Relaxed structures: W2Co2NiRh

Biaxial strain was applied to W2Co2NiRh in the (001) plane. Positive strain is tensile. Indices refer to the conventional cell of the ordered crystal (C2). The atoms and the rest of the lattice relaxed, so that the only stress is the imposed one.

W2Co2NiRh (C2), relaxed in r2SCAN+SOC:
{"group": "C2", "cell": {"a": 4.483, "b": 7.921, "c": 4.478, "beta": 107.35}, "sites": [["Co", "2a", 0, 0.333, 0], ["Co", "2b", 0, 0.8388, 0.5], ["Ni", "2b", 0, 0.1709, 0.5], ["Rh", "2a", 0, 0.6704, 0], ["W", "2a", 0, 0.9983, 0], ["W", "2b", 0, 0.4953, 0.5]]}

W2Co2NiRh (C2), relaxed in HSE06:
{"group": "C2", "cell": {"a": 4.452, "b": 7.918, "c": 4.448, "beta": 106.72}, "sites": [["Co", "2a", 0, 0.3342, 0], ["Co", "2b", 0, 0.8414, 0.5], ["Ni", "2b", 0, 0.1711, 0.5], ["Rh", "2a", 0, 0.6684, 0], ["W", "2a", 0, 0.9959, 0], ["W", "2b", 0, 0.4957, 0.5]]}

W2Co2NiRh (C2), -1.6% biaxial strain in the (001) plane, relaxed in r2SCAN:
{"group": "C2", "cell": {"a": 4.411, "b": 7.797, "c": 4.52, "beta": 107.05}, "sites": [["Co", "2a", 0, 0.3331, 0], ["Co", "2b", 0, 0.8373, 0.5], ["Ni", "2b", 0, 0.1707, 0.5], ["Rh", "2a", 0, 0.6709, 0], ["W", "2a", 0, 0.999, 0], ["W", "2b", 0, 0.4958, 0.5]]}

W2Co2NiRh (C2), -1.6% biaxial strain in the (001) plane, relaxed in PBEsol:
{"group": "C2", "cell": {"a": 4.404, "b": 7.753, "c": 4.513, "beta": 107.28}, "sites": [["Co", "2a", 0, 0.333, 0], ["Co", "2b", 0, 0.8365, 0.5], ["Ni", "2b", 0, 0.1705, 0.5], ["Rh", "2a", 0, 0.6712, 0], ["W", "2a", 0, 0.9996, 0], ["W", "2b", 0, 0.496, 0.5]]}

W2Co2NiRh (C2), -1.6% biaxial strain in the (001) plane, relaxed in HSE06:
{"group": "C2", "cell": {"a": 4.381, "b": 7.791, "c": 4.485, "beta": 106.16}, "sites": [["Co", "2a", 0, 0.334, 0], ["Co", "2b", 0, 0.8401, 0.5], ["Ni", "2b", 0, 0.1711, 0.5], ["Rh", "2a", 0, 0.6687, 0], ["W", "2a", 0, 0.9968, 0], ["W", "2b", 0, 0.4961, 0.5]]}

W2Co2NiRh (C2), -0.8% biaxial strain in the (001) plane, relaxed in r2SCAN:
{"group": "C2", "cell": {"a": 4.447, "b": 7.86, "c": 4.499, "beta": 107.25}, "sites": [["Co", "2a", 0, 0.3331, 0], ["Co", "2b", 0, 0.838, 0.5], ["Ni", "2b", 0, 0.1708, 0.5], ["Rh", "2a", 0, 0.6707, 0], ["W", "2a", 0, 0.9986, 0], ["W", "2b", 0, 0.4956, 0.5]]}

W2Co2NiRh (C2), -0.8% biaxial strain in the (001) plane, relaxed in PBEsol:
{"group": "C2", "cell": {"a": 4.44, "b": 7.816, "c": 4.492, "beta": 107.48}, "sites": [["Co", "2a", 0, 0.3329, 0], ["Co", "2b", 0, 0.8371, 0.5], ["Ni", "2b", 0, 0.1706, 0.5], ["Rh", "2a", 0, 0.6711, 0], ["W", "2a", 0, 0.9993, 0], ["W", "2b", 0, 0.4958, 0.5]]}

W2Co2NiRh (C2), -0.8% biaxial strain in the (001) plane, relaxed in HSE06:
{"group": "C2", "cell": {"a": 4.417, "b": 7.855, "c": 4.466, "beta": 106.45}, "sites": [["Co", "2a", 0, 0.3341, 0], ["Co", "2b", 0, 0.8407, 0.5], ["Ni", "2b", 0, 0.1711, 0.5], ["Rh", "2a", 0, 0.6686, 0], ["W", "2a", 0, 0.9964, 0], ["W", "2b", 0, 0.4959, 0.5]]}

W2Co2NiRh (C2), +0.8% biaxial strain in the (001) plane, relaxed in r2SCAN:
{"group": "C2", "cell": {"a": 4.519, "b": 7.987, "c": 4.458, "beta": 107.62}, "sites": [["Co", "2a", 0, 0.3331, 0], ["Co", "2b", 0, 0.8397, 0.5], ["Ni", "2b", 0, 0.1709, 0.5], ["Rh", "2a", 0, 0.6703, 0], ["W", "2a", 0, 0.9978, 0], ["W", "2b", 0, 0.4951, 0.5]]}

W2Co2NiRh (C2), +0.8% biaxial strain in the (001) plane, relaxed in PBEsol:
{"group": "C2", "cell": {"a": 4.511, "b": 7.942, "c": 4.451, "beta": 107.85}, "sites": [["Co", "2a", 0, 0.3329, 0], ["Co", "2b", 0, 0.8387, 0.5], ["Ni", "2b", 0, 0.1707, 0.5], ["Rh", "2a", 0, 0.6708, 0], ["W", "2a", 0, 0.9985, 0], ["W", "2b", 0, 0.4953, 0.5]]}

W2Co2NiRh (C2), +0.8% biaxial strain in the (001) plane, relaxed in HSE06:
{"group": "C2", "cell": {"a": 4.488, "b": 7.981, "c": 4.429, "beta": 106.96}, "sites": [["Co", "2a", 0, 0.3345, 0], ["Co", "2b", 0, 0.8422, 0.5], ["Ni", "2b", 0, 0.171, 0.5], ["Rh", "2a", 0, 0.6683, 0], ["W", "2a", 0, 0.9954, 0], ["W", "2b", 0, 0.4954, 0.5]]}

W2Co2NiRh (C2), +1.6% biaxial strain in the (001) plane, relaxed in r2SCAN:
{"group": "C2", "cell": {"a": 4.555, "b": 8.05, "c": 4.437, "beta": 107.8}, "sites": [["Co", "2a", 0, 0.3331, 0], ["Co", "2b", 0, 0.8406, 0.5], ["Ni", "2b", 0, 0.1709, 0.5], ["Rh", "2a", 0, 0.6701, 0], ["W", "2a", 0, 0.9974, 0], ["W", "2b", 0, 0.4947, 0.5]]}

W2Co2NiRh (C2), +1.6% biaxial strain in the (001) plane, relaxed in PBEsol:
{"group": "C2", "cell": {"a": 4.547, "b": 8.005, "c": 4.431, "beta": 108.02}, "sites": [["Co", "2a", 0, 0.3329, 0], ["Co", "2b", 0, 0.8396, 0.5], ["Ni", "2b", 0, 0.1708, 0.5], ["Rh", "2a", 0, 0.6706, 0], ["W", "2a", 0, 0.998, 0], ["W", "2b", 0, 0.495, 0.5]]}

W2Co2NiRh (C2), +1.6% biaxial strain in the (001) plane, relaxed in r2SCAN+SOC:
{"group": "C2", "cell": {"a": 4.554, "b": 8.048, "c": 4.436, "beta": 107.7}, "sites": [["Co", "2a", 0, 0.3331, 0], ["Co", "2b", 0, 0.8407, 0.5], ["Ni", "2b", 0, 0.1709, 0.5], ["Rh", "2a", 0, 0.67, 0], ["W", "2a", 0, 0.9975, 0], ["W", "2b", 0, 0.4947, 0.5]]}

W2Co2NiRh (C2), +1.6% biaxial strain in the (001) plane, relaxed in HSE06:
{"group": "C2", "cell": {"a": 4.524, "b": 8.045, "c": 4.411, "beta": 107.19}, "sites": [["Co", "2a", 0, 0.3347, 0], ["Co", "2b", 0, 0.843, 0.5], ["Ni", "2b", 0, 0.1709, 0.5], ["Rh", "2a", 0, 0.6681, 0], ["W", "2a", 0, 0.995, 0], ["W", "2b", 0, 0.4951, 0.5]]}

W2Co2NiRh (C2), +1.6% biaxial strain in the (001) plane, other dimensions held, relaxed in r2SCAN:
{"group": "C2", "cell": {"a": 4.555, "b": 8.05, "c": 4.485, "beta": 107.71}, "sites": [["Co", "2a", 0, 0.3334, 0], ["Co", "2b", 0, 0.8405, 0.5], ["Ni", "2b", 0, 0.1708, 0.5], ["Rh", "2a", 0, 0.6698, 0], ["W", "2a", 0, 0.9973, 0], ["W", "2b", 0, 0.495, 0.5]]}

W2Co2NiRh (C2), +1.6% biaxial strain in the (001) plane, other dimensions held, relaxed in PBEsol:
{"group": "C2", "cell": {"a": 4.547, "b": 8.005, "c": 4.478, "beta": 107.94}, "sites": [["Co", "2a", 0, 0.3332, 0], ["Co", "2b", 0, 0.8394, 0.5], ["Ni", "2b", 0, 0.1706, 0.5], ["Rh", "2a", 0, 0.6703, 0], ["W", "2a", 0, 0.998, 0], ["W", "2b", 0, 0.4953, 0.5]]}

W2Co2NiRh (C2), +1.6% biaxial strain in the (001) plane, other dimensions held, relaxed in HSE06:
{"group": "C2", "cell": {"a": 4.524, "b": 8.045, "c": 4.454, "beta": 106.98}, "sites": [["Co", "2a", 0, 0.335, 0], ["Co", "2b", 0, 0.8431, 0.5], ["Ni", "2b", 0, 0.1709, 0.5], ["Rh", "2a", 0, 0.6676, 0], ["W", "2a", 0, 0.9947, 0], ["W", "2b", 0, 0.4955, 0.5]]}
